Relaxed structures: Ba2PbTe3

Biaxial strain was applied to Ba2PbTe3 in the (0001) plane. Positive strain is tensile. Indices refer to the conventional cell of the ordered crystal (P-3m1). On the cubic axes of the simpler crystal in which Pb and Ba aren't told apart, (0001) is of the type {111}. The atoms and the rest of the lattice relaxed, so that the only stress is the imposed one.

Ba2PbTe3 (P-3m1), -2% biaxial strain in the (0001) plane, relaxed in HSE06 (VASP):
{"group": "P-3m1", "cell": {"a": 4.763, "c": 12.131}, "sites": [["Ba", "2d", "1/3", "2/3", 0.3256], ["Pb", "1a", 0, 0, 0], ["Te", "1b", 0, 0, 0.5], ["Te", "2d", "1/3", "2/3", 0.8488]]}

Ba2PbTe3 (P-3m1), -2% biaxial strain in the (0001) plane, relaxed in PBEsol (VASP):
{"group": "P-3m1", "cell": {"a": 4.701, "c": 11.996}, "sites": [["Ba", "2d", "1/3", "2/3", 0.3256], ["Pb", "1a", 0, 0, 0], ["Te", "1b", 0, 0, 0.5], ["Te", "2d", "1/3", "2/3", 0.8486]]}

Ba2PbTe3 (P-3m1), -2% biaxial strain in the (0001) plane, relaxed in r2SCAN (VASP):
{"group": "P-3m1", "cell": {"a": 4.78, "c": 12.16}, "sites": [["Ba", "2d", "1/3", "2/3", 0.3255], ["Pb", "1a", 0, 0, 0], ["Te", "1b", 0, 0, 0.5], ["Te", "2d", "1/3", "2/3", 0.8488]]}

Ba2PbTe3 (P-3m1), -1% biaxial strain in the (0001) plane, relaxed in HSE06 (VASP):
{"group": "P-3m1", "cell": {"a": 4.811, "c": 12.011}, "sites": [["Ba", "2d", "1/3", "2/3", 0.3254], ["Pb", "1a", 0, 0, 0], ["Te", "1b", 0, 0, 0.5], ["Te", "2d", "1/3", "2/3", 0.8489]]}

Ba2PbTe3 (P-3m1), -1% biaxial strain in the (0001) plane, relaxed in PBEsol (VASP):
{"group": "P-3m1", "cell": {"a": 4.749, "c": 11.867}, "sites": [["Ba", "2d", "1/3", "2/3", 0.3254], ["Pb", "1a", 0, 0, 0], ["Te", "1b", 0, 0, 0.5], ["Te", "2d", "1/3", "2/3", 0.8487]]}

Ba2PbTe3 (P-3m1), -1% biaxial strain in the (0001) plane, relaxed in r2SCAN (VASP):
{"group": "P-3m1", "cell": {"a": 4.829, "c": 12.039}, "sites": [["Ba", "2d", "1/3", "2/3", 0.3253], ["Pb", "1a", 0, 0, 0], ["Te", "1b", 0, 0, 0.5], ["Te", "2d", "1/3", "2/3", 0.8489]]}

Ba2PbTe3 (P-3m1), +1% biaxial strain in the (0001) plane, relaxed in HSE06 (VASP):
{"group": "P-3m1", "cell": {"a": 4.909, "c": 11.768}, "sites": [["Ba", "2d", "1/3", "2/3", 0.325], ["Pb", "1a", 0, 0, 0], ["Te", "1b", 0, 0, 0.5], ["Te", "2d", "1/3", "2/3", 0.8492]]}

Ba2PbTe3 (P-3m1), +1% biaxial strain in the (0001) plane, relaxed in PBEsol (VASP):
{"group": "P-3m1", "cell": {"a": 4.845, "c": 11.601}, "sites": [["Ba", "2d", "1/3", "2/3", 0.3249], ["Pb", "1a", 0, 0, 0], ["Te", "1b", 0, 0, 0.5], ["Te", "2d", "1/3", "2/3", 0.8489]]}

Ba2PbTe3 (P-3m1), +1% biaxial strain in the (0001) plane, relaxed in r2SCAN (VASP):
{"group": "P-3m1", "cell": {"a": 4.926, "c": 11.791}, "sites": [["Ba", "2d", "1/3", "2/3", 0.3249], ["Pb", "1a", 0, 0, 0], ["Te", "1b", 0, 0, 0.5], ["Te", "2d", "1/3", "2/3", 0.8491]]}

Ba2PbTe3 (P-3m1), +2% biaxial strain in the (0001) plane, relaxed in HSE06 (VASP):
{"group": "P-3m1", "cell": {"a": 4.957, "c": 11.642}, "sites": [["Ba", "2d", "1/3", "2/3", 0.3248], ["Pb", "1a", 0, 0, 0], ["Te", "1b", 0, 0, 0.5], ["Te", "2d", "1/3", "2/3", 0.8494]]}

Ba2PbTe3 (P-3m1), +2% biaxial strain in the (0001) plane, relaxed in PBEsol (VASP):
{"group": "P-3m1", "cell": {"a": 4.893, "c": 11.463}, "sites": [["Ba", "2d", "1/3", "2/3", 0.3246], ["Pb", "1a", 0, 0, 0], ["Te", "1b", 0, 0, 0.5], ["Te", "2d", "1/3", "2/3", 0.849]]}

Ba2PbTe3 (P-3m1), +2% biaxial strain in the (0001) plane, relaxed in r2SCAN (VASP):
{"group": "P-3m1", "cell": {"a": 4.975, "c": 11.663}, "sites": [["Ba", "2d", "1/3", "2/3", 0.3246], ["Pb", "1a", 0, 0, 0], ["Te", "1b", 0, 0, 0.5], ["Te", "2d", "1/3", "2/3", 0.8492]]}

Ba2PbTe3 (P-3m1), +2% biaxial strain in the (0001) plane, other dimensions held, relaxed in HSE06 (VASP):
{"group": "P-3m1", "cell": {"a": 4.957, "c": 11.891}, "sites": [["Ba", "2d", "1/3", "2/3", 0.3251], ["Pb", "1a", 0, 0, 0], ["Te", "1b", 0, 0, 0.5], ["Te", "2d", "1/3", "2/3", 0.8492]]}

Ba2PbTe3 (P-3m1), +2% biaxial strain in the (0001) plane, other dimensions held, relaxed in PBEsol (VASP):
{"group": "P-3m1", "cell": {"a": 4.893, "c": 11.735}, "sites": [["Ba", "2d", "1/3", "2/3", 0.3249], ["Pb", "1a", 0, 0, 0], ["Te", "1b", 0, 0, 0.5], ["Te", "2d", "1/3", "2/3", 0.8491]]}

Ba2PbTe3 (P-3m1), +2% biaxial strain in the (0001) plane, other dimensions held, relaxed in r2SCAN (VASP):
{"group": "P-3m1", "cell": {"a": 4.975, "c": 11.916}, "sites": [["Ba", "2d", "1/3", "2/3", 0.3249], ["Pb", "1a", 0, 0, 0], ["Te", "1b", 0, 0, 0.5], ["Te", "2d", "1/3", "2/3", 0.8491]]}
